Relaxed structures: WMo3S3Se5

One point defect at a time was put into WMo3S3Se5: S vacancy (site 3 of 3); S-on-Se antisite (site 5 of 5). The perfect cell has 36 atoms. Its lattice was held, and the atoms relaxed.

WMo3S3Se5 (P3m1), relaxed in PBE+D3(BJ) (GPAW):
{"group": "P3m1", "cell": {"a": 3.227, "c": 24.986}, "sites": [["Mo", "1b", "1/3", "2/3", 0.3759], ["Mo", "1b", "1/3", "2/3", 0.8704], ["Mo", "1c", "2/3", "1/3", 0.6325], ["S", "1b", "1/3", "2/3", 0.0572], ["S", "1b", "1/3", "2/3", 0.6936], ["S", "1c", "2/3", "1/3", 0.8093], ["Se", "1b", "1/3", "2/3", 0.1874], ["Se", "1b", "1/3", "2/3", 0.5643], ["Se", "1c", "2/3", "1/3", 0.3083], ["Se", "1c", "2/3", "1/3", 0.4437], ["Se", "1c", "2/3", "1/3", 0.9386], ["W", "1c", "2/3", "1/3", 0.1188]]}

A neutral S vacancy (site 3 of 3) in WMo3S3Se5 (P3m1), 36-atom cell, relaxed in PBE+D3(BJ) (GPAW):
{"group": "P31m", "cell": {"a": 5.589, "c": 24.986}, "sites": [["Mo", "1a", 0, 0, 0.3668], ["Mo", "2b", "1/3", "2/3", 0.3669], ["Mo", "3c", 0, 0.3333, 0.6237], ["Mo", "3c", 0, 0.3387, 0.1305], ["S", "2b", "1/3", "2/3", 0.1916], ["S", "3c", 0, 0.3329, 0.9428], ["S", "3c", 0, 0.3331, 0.3057], ["Se", "1a", 0, 0, 0.0655], ["Se", "1a", 0, 0, 0.556], ["Se", "1a", 0, 0, 0.6914], ["Se", "2b", "1/3", "2/3", 0.0618], ["Se", "2b", "1/3", "2/3", 0.556], ["Se", "2b", "1/3", "2/3", 0.6914], ["Se", "3c", 0, 0.3333, 0.435], ["Se", "3c", 0, 0.3335, 0.8126], ["W", "1a", 0, 0, 0.8811], ["W", "2b", "1/3", "2/3", 0.8813]]}

A neutral S-on-Se antisite (site 5 of 5) in WMo3S3Se5 (P3m1), 36-atom cell, relaxed in PBE+D3(BJ) (GPAW):
{"group": "P31m", "cell": {"a": 5.589, "c": 24.986}, "sites": [["Mo", "1a", 0, 0, 0.13], ["Mo", "1a", 0, 0, 0.6236], ["Mo", "2b", "1/3", "2/3", 0.13], ["Mo", "2b", "1/3", "2/3", 0.6233], ["Mo", "3c", 0, 0.6705, 0.3688], ["S", "1a", 0, 0, 0.3064], ["S", "1a", 0, 0, 0.4306], ["S", "1a", 0, 0, 0.9426], ["S", "2b", "1/3", "2/3", 0.3079], ["S", "2b", "1/3", "2/3", 0.9426], ["S", "3c", 0, 0.6666, 0.1911], ["Se", "1a", 0, 0, 0.8124], ["Se", "2b", "1/3", "2/3", 0.4368], ["Se", "2b", "1/3", "2/3", 0.8124], ["Se", "3c", 0, 0.6664, 0.6911], ["Se", "3c", 0, 0.6667, 0.0618], ["Se", "3c", 0, 0.6675, 0.5556], ["W", "3c", 0, 0.6667, 0.881]]}
